Relaxed structures: MgZn3O4

The amount of Al in MgZn3O4 was varied, by putting it in place of one Zn atom (site 3 of 6) in cells of 48 and 16 atoms. In each cell the atoms and the lattice relaxed.

Al substituting for Zn (site 3 of 6) in MgZn3O4 (P3m1), 5.56% Al, relaxed in PBE (VASP):
{"group": "P31m", "cell": {"a": 5.703, "c": 21.036}, "sites": [["Al", "1a", 0, 0, 0.7485], ["Mg", "1a", 0, 0, 0.2513], ["Mg", "2b", "1/3", "2/3", 0.2512], ["Mg", "3c", 0, 0.6653, 0.6265], ["O", "1a", 0, 0, 0.156], ["O", "1a", 0, 0, 0.4042], ["O", "1a", 0, 0, 0.6624], ["O", "1a", 0, 0, 0.9043], ["O", "2b", "1/3", "2/3", 0.1561], ["O", "2b", "1/3", "2/3", 0.4052], ["O", "2b", "1/3", "2/3", 0.6549], ["O", "2b", "1/3", "2/3", 0.9013], ["O", "3c", 0, 0.6654, 0.0291], ["O", "3c", 0, 0.6665, 0.2786], ["O", "3c", 0, 0.6691, 0.533], ["O", "3c", 0, 0.6976, 0.775], ["Zn", "1a", 0, 0, 0.0016], ["Zn", "1a", 0, 0, 0.4988], ["Zn", "2b", "1/3", "2/3", 0.5003], ["Zn", "2b", "1/3", "2/3", 0.7497], ["Zn", "2b", "1/3", "2/3", 0.9999], ["Zn", "3c", 0, 0.6658, 0.374], ["Zn", "3c", 0, 0.6662, 0.1256], ["Zn", "3c", 0, 0.6694, 0.876]]}

Al substituting for Zn (site 3 of 6) in MgZn3O4 (P3m1), 16.7% Al, relaxed in PBE (VASP):
16
Lattice="-1.6325 -2.8276 0 3.265 0 0 0 0 21.8636" pbc="T T T"
O 0 -1.885 1.829
Zn 0 0 2.448
O 0 0 5.551
Al 0 -1.885 5.797
O 0 -1.885 7.623
Mg 0 0 8.337
O 0 0 10.28
Zn 0 -1.885 11.033
O 0 -1.885 13.013
Zn 0 0 13.703
O 0 0 15.699
Mg 0 -1.885 16.308
O 0 -1.885 18.3
Zn 0 0 18.98
O 0 0 20.994
Zn 0 -1.885 21.643
